KSrAs (F-43m)

This crystal was modelled from KSrP (F-43m) by replacing P by As.

Method
The geometry is from r2SCAN (VASP, 450 eV cutoff) under symmetry constraints. Single-point runs followed with G0W0@HSE06 (VASP) and RPA@r2SCAN (VASP). Values from PBEsol (Quantum ESPRESSO) follow a separate relaxation.

Computing times, on virtual CPUs of a shared Intel Xeon server
Method | k-points | One run
r2SCAN (VASP) | 7×7×7 | not given
PBEsol (Quantum ESPRESSO) | 7×7×7 | not given
TASK (GPAW) | 7×7×7 | 29 s on 2 CPUs
MS2 (GPAW) | 7×7×7 | 51 s on 2 CPUs
HSE06 (VASP) | 3×3×3 | not given
RS-DDH (VASP) | 4×4×4 | not given
G0W0@HSE06 (VASP) | 4×4×4 | not given
QSGW (VASP) | 2×2×2 | not given
RPA@r2SCAN (VASP) | n/a | not given
One run is the wall time to compute the 3-atom cell from scratch, at fixed geometry with those k-points, plus any analysis of its bands, orbitals and charges, which differs between methods. One run of RS-DDH (VASP) leaves out the run for its permittivity. Semilocal runs correct the energies, forces and stresses of HSE06 (VASP) for a coarse k-mesh, and a single run's time leaves them out. The RPA's time for a cell covers about twenty starts of its program, on the primitive cell and several k-meshes, which count as one run.

The G0W0@HSE06 gap is rough, as its basis and k-mesh aren't fully converged. The RPA's numerical error is about 5 meV per atom in a crystal with a clear gap and 15 in one without, or at times three times that, so it doesn't resolve smaller differences.

Properties
Band gap (eV): r2SCAN gives 1.45, G0W0@HSE06 gives 2.15, PBEsol gives 1.00
Formation energy (eV/atom): r2SCAN gives −0.932, PBEsol gives −0.731, RPA@r2SCAN gives −0.883
Volume per atom (Å³): r2SCAN gives 36.19, PBEsol gives 35.03
Mean static permittivity: PBEsol gives 9.9
Bulk modulus (GPa): PBEsol gives 27
Harmonic-mean electron mass (m_e): r2SCAN gives 0.220, PBEsol gives 0.193
Harmonic-mean hole mass (m_e): r2SCAN gives 1.37, PBEsol gives 1.21
Long-wavelength refractive index: PBEsol gives 2.44
Shear modulus (GPa): PBEsol gives 14
Debye temperature from elasticity (K): PBEsol gives 210

In r2SCAN the gap is indirect; the valence edge is mainly As p; the conduction edge is mainly As s and Sr s. QSGW tends to overestimate gaps. The self-consistent QSGW in the program VASP gives a band gap of 2.30 eV. TASK in the program GPAW disagrees on the band gap, giving 2.71 eV.

Stability
At 0 K, r2SCAN finds no imaginary vibration at the zone centre.

Structure
The crystal is cubic, F-43m (No. 216), with a = 7.573 Å. Its sites are As 4c (1/4, 1/4, 1/4); K 4a (0, 0, 0); Sr 4b (0, 0, 1/2).